Relaxed structures: ScGaO3

Films of ScGaO3 with (100) faces were cut to different thicknesses. Each has the bulk's composition, and bare surfaces. Indices refer to the conventional cell of the ordered crystal (C2/m). The in-plane lattice was held at the bulk's, and all atoms relaxed.

The (100) surface of ScGaO3 (C2/m), 6.3 Å film, relaxed in PBEsol (VASP):
10
Lattice="3.1648 0 0 0 5.9415 0 0 0 17.3131" pbc="T T F"
O 1.582 1.53 6.577
O 1.582 4.174 6.577
Sc 0 2.852 6.888
Ga 1.582 5.822 7.38
O 0 5.822 8.412
O 0 2.852 8.901
Ga 1.582 2.852 9.933
Sc 0 5.822 10.425
O 1.582 1.203 10.736
O 1.582 4.5 10.736

The (100) surface of ScGaO3 (C2/m), 12.5 Å film, relaxed in PBEsol (VASP):
20
Lattice="3.1648 0 0 0 5.9415 0 0 0 23.566" pbc="T T F"
O 1.582 1.511 6.617
O 1.582 4.174 6.59
Sc 0 2.847 6.861
Ga 1.582 5.807 7.451
O 0 5.791 8.482
O 0 2.872 8.876
Ga 1.582 2.825 9.868
Sc 0 5.848 10.557
O 1.582 1.195 10.683
O 1.582 4.404 10.824
O 0 5.636 12.742
O 0 2.904 12.883
Sc 1.582 4.193 13.009
Ga 0 1.274 13.698
O 1.582 1.227 14.69
O 1.582 4.25 15.084
Ga 0 4.233 16.115
Sc 1.582 1.252 16.705
O 0 2.588 16.949
O 0 5.867 16.976

The (100) surface of ScGaO3 (C2/m), 18.8 Å film, relaxed in PBEsol (VASP):
30
Lattice="3.1648 0 0 0 5.9415 0 0 0 29.8189" pbc="T T F"
O 1.582 1.521 6.615
O 1.582 4.188 6.586
Sc 0 2.86 6.848
Ga 1.582 5.819 7.456
O 0 5.801 8.488
O 0 2.885 8.863
Ga 1.582 2.835 9.849
Sc 0 5.866 10.57
O 1.582 1.208 10.671
O 1.582 4.406 10.821
O 0 5.634 12.747
O 0 2.882 12.925
Sc 1.582 4.175 12.982
Ga 0 1.25 13.765
O 1.582 1.192 14.757
O 1.582 4.273 15.062
Ga 0 4.216 16.054
Sc 1.582 1.29 16.837
O 0 2.584 16.894
O 0 5.773 17.072
O 1.582 1.06 18.997
O 1.582 4.258 19.147
Sc 0 5.541 19.249
Ga 1.582 2.631 19.97
O 0 2.58 20.956
O 0 5.606 21.331
Ga 1.582 5.588 22.363
Sc 0 2.606 22.97
O 1.582 1.278 23.233
O 1.582 3.944 23.203
